Relaxed structures: GeSi5C2

In GeSi5C2, every Si atom was replaced by Sn or Pb. Each began in the structure of GeSi5C2, and the atoms and the lattice relaxed within its symmetry.

GeSi5C2 (Pmm2), relaxed in r2SCAN (our DFT code):
{"group": "Pmm2", "cell": {"a": 3.464, "b": 3.472, "c": 9.896}, "sites": [["C", "1a", 0, 0, 0.2232], ["C", "1d", 0.5, 0.5, 0.0285], ["Ge", "1a", 0, 0, 0.7728], ["Si", "1b", 0, 0.5, 0.3267], ["Si", "1b", 0, 0.5, 0.9254], ["Si", "1c", 0.5, 0, 0.1261], ["Si", "1c", 0.5, 0, 0.6217], ["Si", "1d", 0.5, 0.5, 0.4757]]}

GeSi5C2 (Pmm2), relaxed in PBEsol (our DFT code):
{"group": "Pmm2", "cell": {"a": 3.437, "b": 3.462, "c": 9.918}, "sites": [["C", "1a", 0, 0, 0.7774], ["C", "1d", 0.5, 0.5, 0.9711], ["Ge", "1a", 0, 0, 0.2275], ["Si", "1b", 0, 0.5, 0.3785], ["Si", "1b", 0, 0.5, 0.8735], ["Si", "1c", 0.5, 0, 0.0708], ["Si", "1c", 0.5, 0, 0.6751], ["Si", "1d", 0.5, 0.5, 0.5261]]}

GeSi5C2 (Pmm2), relaxed in LDA (VASP):
{"group": "Pmm2", "cell": {"a": 3.423, "b": 3.448, "c": 9.87}, "sites": [["C", "1a", 0, 0, 0.7773], ["C", "1d", 0.5, 0.5, 0.9715], ["Ge", "1a", 0, 0, 0.2275], ["Si", "1b", 0, 0.5, 0.378], ["Si", "1b", 0, 0.5, 0.8736], ["Si", "1c", 0.5, 0, 0.0715], ["Si", "1c", 0.5, 0, 0.6749], ["Si", "1d", 0.5, 0.5, 0.5258]]}

GeSi5C2 (Pmm2), relaxed in SCAN+rVV10 (VASP):
{"group": "Pmm2", "cell": {"a": 3.454, "b": 3.461, "c": 9.875}, "sites": [["C", "1a", 0, 0, 0.2234], ["C", "1d", 0.5, 0.5, 0.0282], ["Ge", "1a", 0, 0, 0.7726], ["Si", "1b", 0, 0.5, 0.3272], ["Si", "1b", 0, 0.5, 0.9249], ["Si", "1c", 0.5, 0, 0.1261], ["Si", "1c", 0.5, 0, 0.6217], ["Si", "1d", 0.5, 0.5, 0.4759]]}

GeSi5C2 (Pmm2), relaxed in LAK (VASP):
{"group": "Pmm2", "cell": {"a": 3.486, "b": 3.491, "c": 9.988}, "sites": [["C", "1a", 0, 0, 0.2246], ["C", "1d", 0.5, 0.5, 0.0283], ["Ge", "1a", 0, 0, 0.7715], ["Si", "1b", 0, 0.5, 0.3287], ["Si", "1b", 0, 0.5, 0.9247], ["Si", "1c", 0.5, 0, 0.1267], ["Si", "1c", 0.5, 0, 0.6198], ["Si", "1d", 0.5, 0.5, 0.4756]]}

GeSi5C2 (Pmm2), relaxed in HSE06 (our DFT code):
{"group": "Pmm2", "cell": {"a": 3.46, "b": 3.466, "c": 9.879}, "sites": [["C", "1a", 0, 0, 0.2228], ["C", "1d", 0.5, 0.5, 0.0291], ["Ge", "1a", 0, 0, 0.7732], ["Si", "1b", 0, 0.5, 0.3257], ["Si", "1b", 0, 0.5, 0.9266], ["Si", "1c", 0.5, 0, 0.1262], ["Si", "1c", 0.5, 0, 0.6214], ["Si", "1d", 0.5, 0.5, 0.475]]}

GeSn5C2 (Pmm2), unstable to distortion according to a learned potential, relaxed in PBEsol (our DFT code):
{"group": "Pmm2", "cell": {"a": 3.444, "b": 3.455, "c": 15.051}, "sites": [["C", "1a", 0, 0, 0.7959], ["C", "1d", 0.5, 0.5, 0.9684], ["Ge", "1a", 0, 0, 0.1963], ["Sn", "1b", 0, 0.5, 0.3513], ["Sn", "1b", 0, 0.5, 0.8815], ["Sn", "1c", 0.5, 0, 0.0546], ["Sn", "1c", 0.5, 0, 0.7078], ["Sn", "1d", 0.5, 0.5, 0.5442]]}

GeSn5C2 (Pmm2), unstable to distortion according to a learned potential, relaxed in HSE06 (our DFT code):
{"group": "Pmm2", "cell": {"a": 3.416, "b": 3.513, "c": 15.208}, "sites": [["C", "1a", 0, 0, 0.2033], ["C", "1d", 0.5, 0.5, 0.0338], ["Ge", "1a", 0, 0, 0.8108], ["Sn", "1b", 0, 0.5, 0.2876], ["Sn", "1b", 0, 0.5, 0.9473], ["Sn", "1c", 0.5, 0, 0.1175], ["Sn", "1c", 0.5, 0, 0.6506], ["Sn", "1d", 0.5, 0.5, 0.4491]]}

GePb5C2 (Pmm2), unstable to distortion according to a learned potential, relaxed in PBEsol (our DFT code):
{"group": "Pmm2", "cell": {"a": 3.606, "b": 3.61, "c": 15.603}, "sites": [["C", "1a", 0, 0, 0.7959], ["C", "1d", 0.5, 0.5, 0.9724], ["Ge", "1a", 0, 0, 0.199], ["Pb", "1b", 0, 0.5, 0.3461], ["Pb", "1b", 0, 0.5, 0.8831], ["Pb", "1c", 0.5, 0, 0.0602], ["Pb", "1c", 0.5, 0, 0.7064], ["Pb", "1d", 0.5, 0.5, 0.5368]]}

GePb5C2 (Pmm2), unstable to distortion according to a learned potential, relaxed in LDA (VASP):
{"group": "Pmm2", "cell": {"a": 3.573, "b": 3.579, "c": 15.44}, "sites": [["C", "1a", 0, 0, 0.7955], ["C", "1d", 0.5, 0.5, 0.9727], ["Ge", "1a", 0, 0, 0.1995], ["Pb", "1b", 0, 0.5, 0.3466], ["Pb", "1b", 0, 0.5, 0.883], ["Pb", "1c", 0.5, 0, 0.0609], ["Pb", "1c", 0.5, 0, 0.7055], ["Pb", "1d", 0.5, 0.5, 0.5363]]}

GePb5C2 (Pmm2), unstable to distortion according to a learned potential, relaxed in SCAN+rVV10 (VASP):
{"group": "Pmm2", "cell": {"a": 3.609, "b": 3.627, "c": 15.57}, "sites": [["C", "1a", 0, 0, 0.796], ["C", "1d", 0.5, 0.5, 0.9736], ["Ge", "1a", 0, 0, 0.1978], ["Pb", "1b", 0, 0.5, 0.3404], ["Pb", "1b", 0, 0.5, 0.8835], ["Pb", "1c", 0.5, 0, 0.0616], ["Pb", "1c", 0.5, 0, 0.7063], ["Pb", "1d", 0.5, 0.5, 0.5409]]}

GePb5C2 (Pmm2), unstable to distortion according to a learned potential, relaxed in LAK (VASP):
{"group": "Pmm2", "cell": {"a": 3.79, "b": 3.8, "c": 16.143}, "sites": [["C", "1a", 0, 0, 0.1996], ["C", "1d", 0.5, 0.5, 0.0272], ["Ge", "1a", 0, 0, 0.8098], ["Pb", "1b", 0, 0.5, 0.2858], ["Pb", "1b", 0, 0.5, 0.9412], ["Pb", "1c", 0.5, 0, 0.114], ["Pb", "1c", 0.5, 0, 0.6721], ["Pb", "1d", 0.5, 0.5, 0.4503]]}

GePb5C2 (Pmm2), unstable to distortion according to a learned potential, relaxed in HSE06 (our DFT code):
{"group": "Pmm2", "cell": {"a": 3.656, "b": 3.693, "c": 15.432}, "sites": [["C", "1a", 0, 0, 0.2016], ["C", "1d", 0.5, 0.5, 0.0271], ["Ge", "1a", 0, 0, 0.8072], ["Pb", "1b", 0, 0.5, 0.2894], ["Pb", "1b", 0, 0.5, 0.939], ["Pb", "1c", 0.5, 0, 0.1149], ["Pb", "1c", 0.5, 0, 0.6651], ["Pb", "1d", 0.5, 0.5, 0.4557]]}
